Relaxed structures: WHfSi2O8

Biaxial strain was applied to WHfSi2O8 in the (001) plane. Positive strain is tensile. Indices refer to the conventional cell of the ordered crystal (Imm2). On the tetragonal axes of the simpler crystal in which Hf and W aren't told apart, (001) is of the type {001}. The atoms and the rest of the lattice relaxed, so that the only stress is the imposed one.

WHfSi2O8 (Imm2), unstable to distortion according to a learned potential, relaxed in PBEsol (VASP):
{"group": "Imm2", "cell": {"a": 6.223, "b": 6.243, "c": 6.03}, "sites": [["Hf", "2b", 0, 0.5, 0.2291], ["O", "4c", 0.1864, 0, 0.7871], ["O", "4c", 0.1912, 0, 0.2275], ["O", "4d", 0, 0.3031, 0.9649], ["O", "4d", 0, 0.3048, 0.5318], ["Si", "2a", 0, 0, 0.997], ["Si", "2b", 0, 0.5, 0.7463], ["W", "2a", 0, 0, 0.505]]}

WHfSi2O8 (Imm2), -1% biaxial strain in the (001) plane, relaxed in r2SCAN (VASP):
{"group": "Imm2", "cell": {"a": 6.161, "b": 6.181, "c": 6.067}, "sites": [["Hf", "2b", 0, 0.5, 0.2282], ["O", "4c", 0.1871, 0, 0.7894], ["O", "4c", 0.1918, 0, 0.2254], ["O", "4d", 0, 0.3032, 0.9644], ["O", "4d", 0, 0.3053, 0.5332], ["Si", "2a", 0, 0, 0.9965], ["Si", "2b", 0, 0.5, 0.7458], ["W", "2a", 0, 0, 0.5048]]}

WHfSi2O8 (Imm2), -1% biaxial strain in the (001) plane, relaxed in PBEsol (VASP):
{"group": "Imm2", "cell": {"a": 6.161, "b": 6.18, "c": 6.066}, "sites": [["Hf", "2b", 0, 0.5, 0.2276], ["O", "4c", 0.1865, 0, 0.7873], ["O", "4c", 0.1918, 0, 0.2277], ["O", "4d", 0, 0.302, 0.9647], ["O", "4d", 0, 0.3054, 0.5324], ["Si", "2a", 0, 0, 0.9969], ["Si", "2b", 0, 0.5, 0.7465], ["W", "2a", 0, 0, 0.5049]]}

WHfSi2O8 (Imm2), +1% biaxial strain in the (001) plane, relaxed in r2SCAN (VASP):
{"group": "Imm2", "cell": {"a": 6.286, "b": 6.306, "c": 6.001}, "sites": [["Hf", "2b", 0, 0.5, 0.2315], ["O", "4c", 0.1866, 0, 0.7891], ["O", "4c", 0.1901, 0, 0.2247], ["O", "4d", 0, 0.3044, 0.5322], ["O", "4d", 0, 0.3057, 0.9645], ["Si", "2a", 0, 0, 0.9968], ["Si", "2b", 0, 0.5, 0.7458], ["W", "2a", 0, 0, 0.505]]}

WHfSi2O8 (Imm2), +1% biaxial strain in the (001) plane, relaxed in PBEsol (VASP):
{"group": "Imm2", "cell": {"a": 6.286, "b": 6.305, "c": 5.998}, "sites": [["Hf", "2b", 0, 0.5, 0.2308], ["O", "4c", 0.1862, 0, 0.7869], ["O", "4c", 0.1903, 0, 0.2272], ["O", "4d", 0, 0.3043, 0.965], ["O", "4d", 0, 0.3043, 0.5313], ["Si", "2a", 0, 0, 0.9971], ["Si", "2b", 0, 0.5, 0.7462], ["W", "2a", 0, 0, 0.505]]}

WHfSi2O8 (Imm2), +2% biaxial strain in the (001) plane, relaxed in r2SCAN (VASP):
{"group": "Imm2", "cell": {"a": 6.348, "b": 6.368, "c": 5.971}, "sites": [["Hf", "2b", 0, 0.5, 0.2331], ["O", "4c", 0.1862, 0, 0.7889], ["O", "4c", 0.189, 0, 0.2244], ["O", "4d", 0, 0.3042, 0.5317], ["O", "4d", 0, 0.3072, 0.9646], ["Si", "2a", 0, 0, 0.9969], ["Si", "2b", 0, 0.5, 0.7459], ["W", "2a", 0, 0, 0.505]]}

WHfSi2O8 (Imm2), +2% biaxial strain in the (001) plane, relaxed in PBEsol (VASP):
{"group": "Imm2", "cell": {"a": 6.348, "b": 6.368, "c": 5.968}, "sites": [["Hf", "2b", 0, 0.5, 0.2324], ["O", "4c", 0.1859, 0, 0.7866], ["O", "4c", 0.1893, 0, 0.227], ["O", "4d", 0, 0.304, 0.5308], ["O", "4d", 0, 0.3057, 0.9651], ["Si", "2a", 0, 0, 0.9972], ["Si", "2b", 0, 0.5, 0.7462], ["W", "2a", 0, 0, 0.5051]]}

WHfSi2O8 (Imm2), +2% biaxial strain in the (001) plane, other dimensions held, relaxed in r2SCAN (VASP):
{"group": "Imm2", "cell": {"a": 6.348, "b": 6.368, "c": 6.033}, "sites": [["Hf", "2b", 0, 0.5, 0.2322], ["O", "4c", 0.1862, 0, 0.7887], ["O", "4c", 0.1886, 0, 0.2247], ["O", "4d", 0, 0.3041, 0.5323], ["O", "4d", 0, 0.3075, 0.9647], ["Si", "2a", 0, 0, 0.9962], ["Si", "2b", 0, 0.5, 0.7459], ["W", "2a", 0, 0, 0.5049]]}

WHfSi2O8 (Imm2), +2% biaxial strain in the (001) plane, other dimensions held, relaxed in PBEsol (VASP):
{"group": "Imm2", "cell": {"a": 6.348, "b": 6.368, "c": 6.031}, "sites": [["Hf", "2b", 0, 0.5, 0.2315], ["O", "4c", 0.1857, 0, 0.7863], ["O", "4c", 0.1888, 0, 0.2275], ["O", "4d", 0, 0.3041, 0.5313], ["O", "4d", 0, 0.306, 0.9653], ["Si", "2a", 0, 0, 0.9964], ["Si", "2b", 0, 0.5, 0.7463], ["W", "2a", 0, 0, 0.505]]}
